Relaxed structures: LaAlO3

In LaAlO3, a fraction x of the La atoms was replaced by Ga. Every composition used one cell of 20 atoms with 4 of these sites, and the atoms and the lattice relaxed.

La3GaAl4O12 (Cm), relaxed in PBEsol:
{"group": "Cm", "cell": {"a": 11.205, "b": 7.429, "c": 7.162, "beta": 118.71}, "sites": [["Al", "2a", 0.447, 0, 0.161], ["Al", "2a", 0.4524, 0.5, 0.1518], ["Al", "4b", 0.2926, 0.2531, 0.8327], ["Ga", "2a", 0.4967, 0, 0.6865], ["La", "2a", 0.0219, 0, 0.7518], ["La", "4b", 0.2544, 0.2517, 0.2759], ["O", "2a", 0.1129, 0, 0.1589], ["O", "2a", 0.1172, 0.5, 0.2122], ["O", "2a", 0.2781, 0, 0.8998], ["O", "2a", 0.3435, 0.5, 0.8543], ["O", "2a", 0.4168, 0.5, 0.3756], ["O", "2a", 0.4205, 0, 0.3879], ["O", "4b", 0.1252, 0.2993, 0.7998], ["O", "4b", 0.3581, 0.2028, 0.6528], ["O", "4b", 0.4162, 0.252, 0.1189]]}

La3GaAl4O12 (Cm), relaxed in r2SCAN:
{"group": "Cm", "cell": {"a": 11.203, "b": 7.437, "c": 7.186, "beta": 117.98}, "sites": [["Al", "2a", 0.4444, 0, 0.1586], ["Al", "2a", 0.4506, 0.5, 0.151], ["Al", "4b", 0.2943, 0.2536, 0.835], ["Ga", "2a", 0.4986, 0, 0.683], ["La", "2a", 0.0243, 0, 0.7515], ["La", "4b", 0.2537, 0.2517, 0.283], ["O", "2a", 0.1118, 0, 0.1625], ["O", "2a", 0.1131, 0.5, 0.2064], ["O", "2a", 0.2795, 0, 0.9022], ["O", "2a", 0.3458, 0.5, 0.8576], ["O", "2a", 0.4163, 0.5, 0.3752], ["O", "2a", 0.4205, 0, 0.3871], ["O", "4b", 0.1256, 0.3005, 0.7899], ["O", "4b", 0.3604, 0.2014, 0.657], ["O", "4b", 0.4136, 0.2526, 0.1175]]}

LaGaAl2O6 (P-1), relaxed in PBEsol:
{"group": "P-1", "cell": {"a": 6.501, "b": 6.636, "c": 7.225, "alpha": 65.06, "beta": 64.66, "gamma": 65.06}, "sites": [["Al", "2i", 0.0398, 0.7897, 0.1625], ["Al", "2i", 0.4555, 0.7065, 0.8228], ["Ga", "2i", 0.4874, 0.7375, 0.3355], ["La", "2i", 0.0229, 0.2583, 0.2531], ["O", "2i", 0.151, 0.8042, 0.3492], ["O", "2i", 0.1514, 0.9073, 0.8646], ["O", "2i", 0.1802, 0.3247, 0.8162], ["O", "2i", 0.285, 0.5233, 0.1], ["O", "2i", 0.4086, 0.0671, 0.2723], ["O", "2i", 0.4439, 0.6106, 0.6324]]}

LaGaAl2O6 (P-1), relaxed in r2SCAN:
{"group": "P-1", "cell": {"a": 6.501, "b": 6.64, "c": 7.233, "alpha": 65.23, "beta": 64.95, "gamma": 65.03}, "sites": [["Al", "2i", 0.041, 0.7907, 0.1612], ["Al", "2i", 0.4542, 0.7059, 0.8233], ["Ga", "2i", 0.4884, 0.7381, 0.3372], ["La", "2i", 0.024, 0.2588, 0.2547], ["O", "2i", 0.1504, 0.9064, 0.8662], ["O", "2i", 0.155, 0.804, 0.3458], ["O", "2i", 0.1808, 0.3236, 0.8114], ["O", "2i", 0.2864, 0.5238, 0.0992], ["O", "2i", 0.4118, 0.0671, 0.2731], ["O", "2i", 0.4437, 0.6111, 0.6323]]}

LaGa3Al4O12 (Cm), unstable to distortion according to a learned potential, relaxed in PBEsol:
{"group": "Cm", "cell": {"a": 10.92, "b": 6.186, "c": 7.264, "beta": 110.57}, "sites": [["Al", "2a", 0.2779, 0.5, 0.8399], ["Al", "2a", 0.2927, 0, 0.8312], ["Al", "4b", 0.4681, 0.2511, 0.17], ["Ga", "2a", 0.2546, 0.5, 0.3929], ["Ga", "4b", 0.4942, 0.2462, 0.6305], ["La", "2a", 0.2295, 0, 0.2224], ["O", "2a", 0.106, 0, 0.7026], ["O", "2a", 0.1072, 0.5, 0.6799], ["O", "2a", 0.3608, 0.5, 0.6618], ["O", "2a", 0.3701, 0, 0.6492], ["O", "2a", 0.46, 0, 0.0505], ["O", "2a", 0.4879, 0.5, 0.061], ["O", "4b", 0.137, 0.2745, 0.333], ["O", "4b", 0.2817, 0.2514, 0.9617], ["O", "4b", 0.3957, 0.2802, 0.3592]]}

LaGa3Al4O12 (Cm), unstable to distortion according to a learned potential, relaxed in r2SCAN:
{"group": "Cm", "cell": {"a": 10.939, "b": 6.187, "c": 7.249, "beta": 110.34}, "sites": [["Al", "2a", 0.2745, 0.5, 0.8361], ["Al", "2a", 0.2918, 0, 0.8314], ["Al", "4b", 0.4697, 0.2518, 0.1712], ["Ga", "2a", 0.2561, 0.5, 0.3923], ["Ga", "4b", 0.4935, 0.2466, 0.631], ["La", "2a", 0.2307, 0, 0.2232], ["O", "2a", 0.105, 0, 0.7027], ["O", "2a", 0.1052, 0.5, 0.6793], ["O", "2a", 0.3595, 0.5, 0.6614], ["O", "2a", 0.3701, 0, 0.6513], ["O", "2a", 0.4576, 0, 0.0537], ["O", "2a", 0.4897, 0.5, 0.0643], ["O", "4b", 0.1377, 0.2772, 0.3315], ["O", "4b", 0.2816, 0.2529, 0.9585], ["O", "4b", 0.3973, 0.2812, 0.36]]}

GaAlO3 (P21/m), relaxed in HSE06:
{"group": "P2_1/m", "cell": {"a": 4.977, "b": 3.048, "c": 7.304, "beta": 105.95}, "sites": [["Al", "2e", 0.481, 0.75, 0.8282], ["Ga", "2e", 0.0375, 0.75, 0.3311], ["O", "2e", 0.2001, 0.75, 0.6029], ["O", "2e", 0.2137, 0.25, 0.2476], ["O", "2e", 0.3345, 0.25, 0.8928]]}

GaAlO3 (P21/m), relaxed in PBEsol:
{"group": "P2_1/m", "cell": {"a": 4.995, "b": 3.051, "c": 7.334, "beta": 105.93}, "sites": [["Al", "2e", 0.4817, 0.75, 0.8283], ["Ga", "2e", 0.0371, 0.75, 0.3311], ["O", "2e", 0.2008, 0.75, 0.6028], ["O", "2e", 0.2125, 0.25, 0.2473], ["O", "2e", 0.3331, 0.25, 0.8937]]}

GaAlO3 (P21/m), relaxed in r2SCAN:
{"group": "P2_1/m", "cell": {"a": 4.975, "b": 3.049, "c": 7.299, "beta": 105.96}, "sites": [["Al", "2e", 0.4823, 0.75, 0.8281], ["Ga", "2e", 0.0359, 0.75, 0.3306], ["O", "2e", 0.2025, 0.75, 0.6018], ["O", "2e", 0.2105, 0.25, 0.2459], ["O", "2e", 0.3346, 0.25, 0.8925]]}
